Relaxed structures: FeB

In FeB, the spins of the Fe atoms were started parallel, alternating in sign from one plane of Fe to the next, or absent. The atoms, the lattice and the sizes of the moments relaxed in each state.

FeB (Pnma), spins ferromagnetic, relaxed in PBE (VASP):
{"group": "Pnma", "cell": {"a": 5.41, "b": 2.946, "c": 3.995}, "sites": [["B", "4c", 0.0345, 0.25, 0.8811], ["Fe", "4c", 0.1778, 0.25, 0.3795]]}

FeB (Pnma), spins alternating (010) planes, relaxed in PBE (VASP):
{"group": "Pnma", "cell": {"a": 5.392, "b": 2.955, "c": 3.995}, "sites": [["B", "4c", 0.0373, 0.25, 0.6202], ["Fe", "4c", 0.1788, 0.25, 0.1244]]}

FeB (Pnma), no spin, relaxed in PBE (VASP):
{"group": "Pnma", "cell": {"a": 5.195, "b": 3.097, "c": 3.897}, "sites": [["B", "4c", 0.0392, 0.25, 0.8797], ["Fe", "4c", 0.183, 0.25, 0.3802]]}
